Crystal record: Sc4ZrRh5 (P4/mmm)

The starting structure is a calculated one from the Alexandria database (agm003647428).

We optimised the atoms and lattice with plane-wave r2SCAN in our DFT code, keeping the symmetry. We then ran the hybrid HSE06 (our DFT code) on the result. For comparison we relaxed it with PBEsol (our DFT code) and the machine-learned potential PET-OMat-S.

Computing times, on virtual CPUs of a shared Intel Xeon server
Method | k-points | One run
r2SCAN (our DFT code) | 9×9×2 | 66 s on 2 CPUs
r2SCAN (GPAW) | 9×9×2 | not given
PBEsol (our DFT code) | 9×9×2 | 65 s on 1 CPU
r2SCAN+D3(BJ) (our DFT code) | 9×9×2 | 72 s on 1 CPU
HSE06 (our DFT code) | 9×9×2 | 80 s on 6 CPUs
PET-OMat-S | n/a | under 1 s on 1 CPU
One run is the wall time to compute the 10-atom cell from scratch, at fixed geometry with those k-points, plus any analysis of its bands, orbitals and charges, which differs between methods.

HSE06 tends to make a metal's bands too wide and its moments too large, so a GGA is often nearer to measurement. The density of states is a broadened average over interpolated bands, and can be 20% or more from the value at the Fermi level itself.

The crystal is tetragonal (P4/mmm). Its primitive cell in extended XYZ format, in Å:
10
Lattice="3.1907 0 0 0 3.1907 0 0 0 16.5086" pbc="T T T"
Sc 0 0 3.377
Sc 0 0 13.131
Sc 0 0 6.628
Sc 0 0 9.881
Zr 0 0 0
Rh 1.595 1.595 8.254
Rh 1.595 1.595 1.681
Rh 1.595 1.595 14.828
Rh 1.595 1.595 4.982
Rh 1.595 1.595 11.527

Formation energy (eV/atom): r2SCAN gives −1.039, PBEsol gives −0.955, PET-OMat-S gives −0.957
Volume per atom (Å³): r2SCAN gives 16.81, PBEsol gives 16.40, PET-OMat-S gives 17.13
Bulk modulus (GPa): PBEsol gives 153, PET-OMat-S gives 137
Density of states at E_F (states/eV per atom): r2SCAN gives 0.45, HSE06 gives 0.38, PBEsol gives 0.48
Highest phonon at Γ (cm⁻¹): PBEsol gives 314, PET-OMat-S gives 327

It has no band gap in r2SCAN. It has none in HSE06 either. With 12×12×3 k-points in place of 9×9×2, r2SCAN gives a density of states at E_F of 0.49 states/eV per atom.

At 0 K, PBEsol finds no imaginary vibration at the zone centre.